Relaxed structures: ThS

In ThS, every Th atom was replaced by Zr, Sn or La. Each began in the structure of ThS, and the atoms and the lattice relaxed within its symmetry.

ThS (Fm-3m), relaxed in LDA (VASP):
{"group": "Fm-3m", "cell": {"a": 5.638}, "sites": [["S", "4a", 0, 0, 0], ["Th", "4b", 0, 0, 0.5]]}

ThS (Fm-3m), relaxed in r2SCAN+rVV10 (VASP):
{"group": "Fm-3m", "cell": {"a": 5.71}, "sites": [["S", "4a", 0, 0, 0], ["Th", "4b", 0, 0, 0.5]]}

ZrS (Fm-3m), unstable to distortion according to a learned potential, relaxed in r2SCAN+rVV10 (VASP):
{"group": "Fm-3m", "cell": {"a": 5.213}, "sites": [["S", "4a", 0, 0, 0], ["Zr", "4b", 0, 0, 0.5]]}

LaS (Fm-3m), held on the lattice of ThS, relaxed in r2SCAN (our DFT code):
{"group": "Fm-3m", "cell": {"a": 5.724}, "sites": [["La", "4b", 0, 0, 0.5], ["S", "4a", 0, 0, 0]]}

LaS (Fm-3m), held on the lattice of ThS, relaxed in PBEsol (our DFT code):
{"group": "Fm-3m", "cell": {"a": 5.655}, "sites": [["La", "4b", 0, 0, 0.5], ["S", "4a", 0, 0, 0]]}

LaS (Fm-3m), held on the lattice of ThS, relaxed in r2SCAN+rVV10 (VASP):
{"group": "Fm-3m", "cell": {"a": 5.709}, "sites": [["La", "4b", 0, 0, 0.5], ["S", "4a", 0, 0, 0]]}
